Relaxed structures: Mn2CoGa

The amount of Ti in Mn2CoGa was varied, by putting it in place of one Co atom in cells of 32 and 16 atoms. In each cell the atoms and the lattice relaxed.

Mn2CoGa (F-43m), spin-polarized, relaxed in BEEF-vdW (VASP):
{"group": "F-43m", "cell": {"a": 5.924}, "sites": [["Co", "4b", 0, 0, 0.5], ["Ga", "4d", 0.25, 0.25, 0.75], ["Mn", "4a", 0, 0, 0], ["Mn", "4c", 0.25, 0.25, 0.25]]}

Mn2CoGa (F-43m), spin-polarized, relaxed in HSE06 (our DFT code) (doubtful):
{"group": "F-43m", "cell": {"a": 6.183}, "sites": [["Co", "4b", 0, 0, 0.5], ["Ga", "4d", 0.25, 0.25, 0.75], ["Mn", "4a", 0, 0, 0], ["Mn", "4c", 0.25, 0.25, 0.25]]}

Ti substituting for Co in Mn2CoGa (F-43m), 12.5% Ti, spin-polarized, relaxed in r2SCAN (our DFT code) (doubtful):
{"group": "F-43m", "cell": {"a": 11.848}, "sites": [["Co", "4c", 0.25, 0.25, 0.25], ["Co", "24f", 0, 0, 0.2513], ["Ga", "16e", 0.1197, 0.1197, 0.8803], ["Ga", "16e", 0.1261, 0.1261, 0.3739], ["Mn", "4a", 0, 0, 0], ["Mn", "4b", 0, 0, 0.5], ["Mn", "16e", 0.1209, 0.1209, 0.6209], ["Mn", "16e", 0.1264, 0.1264, 0.1264], ["Mn", "24g", 0.0043, 0.25, 0.75], ["Ti", "4d", 0.25, 0.25, 0.75]]}

Ti substituting for Co in Mn2CoGa (F-43m), 12.5% Ti, spin-polarized, relaxed in PBEsol (our DFT code) (doubtful):
{"group": "F-43m", "cell": {"a": 11.385}, "sites": [["Co", "4c", 0.25, 0.25, 0.25], ["Co", "24f", 0, 0, 0.2513], ["Ga", "16e", 0.1205, 0.1205, 0.8795], ["Ga", "16e", 0.1252, 0.1252, 0.3748], ["Mn", "4a", 0, 0, 0], ["Mn", "4b", 0, 0, 0.5], ["Mn", "16e", 0.1254, 0.1254, 0.1254], ["Mn", "16e", 0.1268, 0.1268, 0.6268], ["Mn", "24g", 0.0009, 0.25, 0.25], ["Ti", "4d", 0.25, 0.25, 0.75]]}

Ti substituting for Co in Mn2CoGa (F-43m), 12.5% Ti, spin-polarized, relaxed in BEEF-vdW (VASP) (doubtful):
{"group": "F-43m", "cell": {"a": 11.889}, "sites": [["Co", "4c", 0.25, 0.25, 0.25], ["Co", "24f", 0, 0, 0.2512], ["Ga", "16e", 0.12, 0.12, 0.88], ["Ga", "16e", 0.126, 0.126, 0.374], ["Mn", "4a", 0, 0, 0], ["Mn", "4b", 0, 0, 0.5], ["Mn", "16e", 0.1214, 0.1214, 0.6214], ["Mn", "16e", 0.126, 0.126, 0.126], ["Mn", "24g", 0.0045, 0.25, 0.75], ["Ti", "4d", 0.25, 0.25, 0.75]]}

Ti substituting for Co in Mn2CoGa (F-43m), 25% Ti, spin-polarized, relaxed in r2SCAN (our DFT code) (doubtful):
{"group": "P-43m", "cell": {"a": 5.96}, "sites": [["Co", "3d", 0, 0, 0.5], ["Ga", "4e", 0.2412, 0.2412, 0.2412], ["Mn", "1a", 0, 0, 0], ["Mn", "3c", 0, 0.5, 0.5], ["Mn", "4e", 0.2443, 0.2443, 0.7557], ["Ti", "1b", 0.5, 0.5, 0.5]]}

Ti substituting for Co in Mn2CoGa (F-43m), 25% Ti, spin-polarized, relaxed in PBEsol (our DFT code) (doubtful):
{"group": "P-43m", "cell": {"a": 5.718}, "sites": [["Co", "3d", 0, 0, 0.5], ["Ga", "4e", 0.2404, 0.2404, 0.2404], ["Mn", "1a", 0, 0, 0], ["Mn", "3c", 0, 0.5, 0.5], ["Mn", "4e", 0.2508, 0.2508, 0.7492], ["Ti", "1b", 0.5, 0.5, 0.5]]}

Ti substituting for Co in Mn2CoGa (F-43m), 25% Ti, spin-polarized, relaxed in BEEF-vdW (VASP) (doubtful):
{"group": "P-43m", "cell": {"a": 5.956}, "sites": [["Co", "3d", 0, 0, 0.5], ["Ga", "4e", 0.2417, 0.2417, 0.2417], ["Mn", "1a", 0, 0, 0], ["Mn", "3c", 0, 0.5, 0.5], ["Mn", "4e", 0.245, 0.245, 0.755], ["Ti", "1b", 0.5, 0.5, 0.5]]}
